Relaxed structures: Ti2Si5C7

In Ti2Si5C7, every Ti atom was replaced by V, Zr, Hf or Ta. Each began in the structure of Ti2Si5C7, and the atoms and the lattice relaxed within its symmetry.

V2Si5C7 (R3m), spin-polarized, relaxed in PBEsol (VASP):
{"group": "R3m", "cell": {"a": 3.09, "c": 54.055}, "sites": [["C", "3a", 0, 0, 0.0356], ["C", "3a", 0, 0, 0.2258], ["C", "3a", 0, 0, 0.3223], ["C", "3a", 0, 0, 0.4619], ["C", "3a", 0, 0, 0.6093], ["C", "3a", 0, 0, 0.7488], ["C", "3a", 0, 0, 0.8461], ["Si", "3a", 0, 0, 0.0004], ["Si", "3a", 0, 0, 0.1902], ["Si", "3a", 0, 0, 0.2871], ["Si", "3a", 0, 0, 0.4271], ["Si", "3a", 0, 0, 0.7136], ["V", "3a", 0, 0, 0.5725], ["V", "3a", 0, 0, 0.8094]]}

Zr2Si5C7 (R3m), unstable to distortion according to a learned potential, relaxed in PBEsol (VASP):
{"group": "R3m", "cell": {"a": 3.197, "c": 56.464}, "sites": [["C", "3a", 0, 0, 0.0357], ["C", "3a", 0, 0, 0.2237], ["C", "3a", 0, 0, 0.3249], ["C", "3a", 0, 0, 0.4567], ["C", "3a", 0, 0, 0.6142], ["C", "3a", 0, 0, 0.7466], ["C", "3a", 0, 0, 0.8467], ["Si", "3a", 0, 0, 0.0019], ["Si", "3a", 0, 0, 0.1902], ["Si", "3a", 0, 0, 0.2909], ["Si", "3a", 0, 0, 0.4239], ["Si", "3a", 0, 0, 0.7129], ["Zr", "3a", 0, 0, 0.5746], ["Zr", "3a", 0, 0, 0.8069]]}

Hf2Si5C7 (R3m), unstable to distortion according to a learned potential, relaxed in PBEsol (VASP):
{"group": "R3m", "cell": {"a": 3.195, "c": 56.073}, "sites": [["C", "3a", 0, 0, 0.0358], ["C", "3a", 0, 0, 0.2239], ["C", "3a", 0, 0, 0.3246], ["C", "3a", 0, 0, 0.4574], ["C", "3a", 0, 0, 0.6136], ["C", "3a", 0, 0, 0.747], ["C", "3a", 0, 0, 0.8465], ["Hf", "3a", 0, 0, 0.5743], ["Hf", "3a", 0, 0, 0.807], ["Si", "3a", 0, 0, 0.0018], ["Si", "3a", 0, 0, 0.1902], ["Si", "3a", 0, 0, 0.2905], ["Si", "3a", 0, 0, 0.4244], ["Si", "3a", 0, 0, 0.713]]}

Ta2Si5C7 (R3m), relaxed in PBEsol (VASP):
{"group": "R3m", "cell": {"a": 3.148, "c": 55.82}, "sites": [["C", "3a", 0, 0, 0.0355], ["C", "3a", 0, 0, 0.2247], ["C", "3a", 0, 0, 0.324], ["C", "3a", 0, 0, 0.4583], ["C", "3a", 0, 0, 0.6125], ["C", "3a", 0, 0, 0.7471], ["C", "3a", 0, 0, 0.8469], ["Si", "3a", 0, 0, 0.0013], ["Si", "3a", 0, 0, 0.1899], ["Si", "3a", 0, 0, 0.2897], ["Si", "3a", 0, 0, 0.4246], ["Si", "3a", 0, 0, 0.7129], ["Ta", "3a", 0, 0, 0.5741], ["Ta", "3a", 0, 0, 0.8085]]}

Ta2Si5C7 (R3m), held on the lattice of Ti2Si5C7, relaxed in r2SCAN (VASP):
{"group": "R3m", "cell": {"a": 3.141, "c": 54.611}, "sites": [["C", "3a", 0, 0, 0.0356], ["C", "3a", 0, 0, 0.2246], ["C", "3a", 0, 0, 0.3241], ["C", "3a", 0, 0, 0.4583], ["C", "3a", 0, 0, 0.6127], ["C", "3a", 0, 0, 0.7472], ["C", "3a", 0, 0, 0.8472], ["Si", "3a", 0, 0, 0.0013], ["Si", "3a", 0, 0, 0.1897], ["Si", "3a", 0, 0, 0.2897], ["Si", "3a", 0, 0, 0.4246], ["Si", "3a", 0, 0, 0.7128], ["Ta", "3a", 0, 0, 0.5739], ["Ta", "3a", 0, 0, 0.8083]]}

Ta2Si5C7 (R3m), held on the lattice of Ti2Si5C7, relaxed in PBEsol (VASP):
{"group": "R3m", "cell": {"a": 3.136, "c": 54.507}, "sites": [["C", "3a", 0, 0, 0.0356], ["C", "3a", 0, 0, 0.2247], ["C", "3a", 0, 0, 0.324], ["C", "3a", 0, 0, 0.4584], ["C", "3a", 0, 0, 0.6126], ["C", "3a", 0, 0, 0.7473], ["C", "3a", 0, 0, 0.8471], ["Si", "3a", 0, 0, 0.0012], ["Si", "3a", 0, 0, 0.1898], ["Si", "3a", 0, 0, 0.2896], ["Si", "3a", 0, 0, 0.4246], ["Si", "3a", 0, 0, 0.7128], ["Ta", "3a", 0, 0, 0.574], ["Ta", "3a", 0, 0, 0.8084]]}
